Relaxed structures: Mo2GaC

In Mo2GaC, every Ga atom was replaced by Zn, In or Sn. Each began in the structure of Mo2GaC, and the atoms and the lattice relaxed within its symmetry.

Mo2GaC (P-6m2), relaxed in BLYP (VASP):
{"group": "P-6m2", "cell": {"a": 2.979, "c": 7.203}, "sites": [["C", "1f", "2/3", "1/3", 0.5], ["Ga", "1c", "1/3", "2/3", 0], ["Mo", "2g", 0, 0, 0.3087]]}

Mo2GaC (P-6m2), relaxed in mBEEF (VASP):
{"group": "P-6m2", "cell": {"a": 2.898, "c": 7.064}, "sites": [["C", "1f", "2/3", "1/3", 0.5], ["Ga", "1c", "1/3", "2/3", 0], ["Mo", "2g", 0, 0, 0.3074]]}

Mo2GaC (P-6m2), relaxed in SCAN (VASP):
{"group": "P-6m2", "cell": {"a": 2.904, "c": 7.08}, "sites": [["C", "1f", "2/3", "1/3", 0.5], ["Ga", "1c", "1/3", "2/3", 0], ["Mo", "2g", 0, 0, 0.3066]]}

Mo2GaC (P-6m2), relaxed in HSE06 (our DFT code):
{"group": "P-6m2", "cell": {"a": 2.895, "c": 7.087}, "sites": [["C", "1f", "2/3", "1/3", 0.5], ["Ga", "1c", "1/3", "2/3", 0], ["Mo", "2g", 0, 0, 0.3088]]}

Mo2ZnC (P-6m2), relaxed in PBEsol (our DFT code):
{"group": "P-6m2", "cell": {"a": 2.857, "c": 7.215}, "sites": [["C", "1f", "2/3", "1/3", 0.5], ["Mo", "2g", 0, 0, 0.3098], ["Zn", "1c", "1/3", "2/3", 0]]}

Mo2ZnC (P-6m2), relaxed in BLYP (VASP):
{"group": "P-6m2", "cell": {"a": 2.937, "c": 7.397}, "sites": [["C", "1f", "2/3", "1/3", 0.5], ["Mo", "2g", 0, 0, 0.3123], ["Zn", "1c", "1/3", "2/3", 0]]}

Mo2ZnC (P-6m2), relaxed in mBEEF (VASP):
{"group": "P-6m2", "cell": {"a": 2.865, "c": 7.267}, "sites": [["C", "1f", "2/3", "1/3", 0.5], ["Mo", "2g", 0, 0, 0.3117], ["Zn", "1c", "1/3", "2/3", 0]]}

Mo2ZnC (P-6m2), relaxed in SCAN (VASP):
{"group": "P-6m2", "cell": {"a": 2.868, "c": 7.241}, "sites": [["C", "1f", "2/3", "1/3", 0.5], ["Mo", "2g", 0, 0, 0.3095], ["Zn", "1c", "1/3", "2/3", 0]]}

Mo2ZnC (P-6m2), relaxed in HSE06 (our DFT code):
{"group": "P-6m2", "cell": {"a": 2.862, "c": 7.278}, "sites": [["C", "1f", "2/3", "1/3", 0.5], ["Mo", "2g", 0, 0, 0.3127], ["Zn", "1c", "1/3", "2/3", 0]]}

Mo2InC (P-6m2), relaxed in r2SCAN (our DFT code):
{"group": "P-6m2", "cell": {"a": 2.971, "c": 7.527}, "sites": [["C", "1f", "2/3", "1/3", 0.5], ["In", "1c", "1/3", "2/3", 0], ["Mo", "2g", 0, 0, 0.3221]]}

Mo2InC (P-6m2), relaxed in PBEsol (our DFT code):
{"group": "P-6m2", "cell": {"a": 2.95, "c": 7.482}, "sites": [["C", "1f", "2/3", "1/3", 0.5], ["In", "1c", "1/3", "2/3", 0], ["Mo", "2g", 0, 0, 0.3216]]}

Mo2InC (P-6m2), relaxed in BLYP (VASP):
{"group": "P-6m2", "cell": {"a": 3.038, "c": 7.666}, "sites": [["C", "1f", "2/3", "1/3", 0.5], ["In", "1c", "1/3", "2/3", 0], ["Mo", "2g", 0, 0, 0.3242]]}

Mo2InC (P-6m2), relaxed in mBEEF (VASP):
{"group": "P-6m2", "cell": {"a": 2.955, "c": 7.506}, "sites": [["C", "1f", "2/3", "1/3", 0.5], ["In", "1c", "1/3", "2/3", 0], ["Mo", "2g", 0, 0, 0.3226]]}

Mo2InC (P-6m2), relaxed in SCAN (VASP):
{"group": "P-6m2", "cell": {"a": 2.963, "c": 7.51}, "sites": [["C", "1f", "2/3", "1/3", 0.5], ["In", "1c", "1/3", "2/3", 0], ["Mo", "2g", 0, 0, 0.3216]]}

Mo2InC (P-6m2), relaxed in HSE06 (our DFT code):
{"group": "P-6m2", "cell": {"a": 2.95, "c": 7.51}, "sites": [["C", "1f", "2/3", "1/3", 0.5], ["In", "1c", "1/3", "2/3", 0], ["Mo", "2g", 0, 0, 0.323]]}

Mo2SnC (P-6m2), relaxed in PBEsol (our DFT code):
{"group": "P-6m2", "cell": {"a": 3.007, "c": 7.257}, "sites": [["C", "1f", "2/3", "1/3", 0.5], ["Mo", "2g", 0, 0, 0.3174], ["Sn", "1c", "1/3", "2/3", 0]]}

Mo2SnC (P-6m2), relaxed in BLYP (VASP):
{"group": "P-6m2", "cell": {"a": 3.107, "c": 7.421}, "sites": [["C", "1f", "2/3", "1/3", 0.5], ["Mo", "2g", 0, 0, 0.3211], ["Sn", "1c", "1/3", "2/3", 0]]}

Mo2SnC (P-6m2), relaxed in mBEEF (VASP):
{"group": "P-6m2", "cell": {"a": 3.011, "c": 7.252}, "sites": [["C", "1f", "2/3", "1/3", 0.5], ["Mo", "2g", 0, 0, 0.3176], ["Sn", "1c", "1/3", "2/3", 0]]}

Mo2SnC (P-6m2), relaxed in SCAN (VASP):
{"group": "P-6m2", "cell": {"a": 3.027, "c": 7.255}, "sites": [["C", "1f", "2/3", "1/3", 0.5], ["Mo", "2g", 0, 0, 0.3173], ["Sn", "1c", "1/3", "2/3", 0]]}

Mo2SnC (P-6m2), relaxed in HSE06 (our DFT code):
{"group": "P-6m2", "cell": {"a": 3.009, "c": 7.255}, "sites": [["C", "1f", "2/3", "1/3", 0.5], ["Mo", "2g", 0, 0, 0.3179], ["Sn", "1c", "1/3", "2/3", 0]]}

Mo2SnC (P-6m2), held on the lattice of Mo2GaC, relaxed in r2SCAN (our DFT code):
{"group": "P-6m2", "cell": {"a": 2.912, "c": 7.093}, "sites": [["C", "1f", "2/3", "1/3", 0.5], ["Mo", "2g", 0, 0, 0.3122], ["Sn", "1c", "1/3", "2/3", 0]]}

Mo2SnC (P-6m2), held on the lattice of Mo2GaC, relaxed in PBEsol (our DFT code):
{"group": "P-6m2", "cell": {"a": 2.894, "c": 7.061}, "sites": [["C", "1f", "2/3", "1/3", 0.5], ["Mo", "2g", 0, 0, 0.312], ["Sn", "1c", "1/3", "2/3", 0]]}

Mo2SnC (P-6m2), held on the lattice of Mo2GaC, relaxed in BLYP (VASP):
{"group": "P-6m2", "cell": {"a": 2.979, "c": 7.203}, "sites": [["C", "1f", "2/3", "1/3", 0.5], ["Mo", "2g", 0, 0, 0.3139], ["Sn", "1c", "1/3", "2/3", 0]]}

Mo2SnC (P-6m2), held on the lattice of Mo2GaC, relaxed in mBEEF (VASP):
{"group": "P-6m2", "cell": {"a": 2.897, "c": 7.065}, "sites": [["C", "1f", "2/3", "1/3", 0.5], ["Mo", "2g", 0, 0, 0.3121], ["Sn", "1c", "1/3", "2/3", 0]]}

Mo2SnC (P-6m2), held on the lattice of Mo2GaC, relaxed in SCAN (VASP):
{"group": "P-6m2", "cell": {"a": 2.904, "c": 7.079}, "sites": [["C", "1f", "2/3", "1/3", 0.5], ["Mo", "2g", 0, 0, 0.3118], ["Sn", "1c", "1/3", "2/3", 0]]}

Mo2SnC (P-6m2), held on the lattice of Mo2GaC, relaxed in HSE06 (our DFT code):
{"group": "P-6m2", "cell": {"a": 2.895, "c": 7.087}, "sites": [["C", "1f", "2/3", "1/3", 0.5], ["Mo", "2g", 0, 0, 0.3127], ["Sn", "1c", "1/3", "2/3", 0]]}
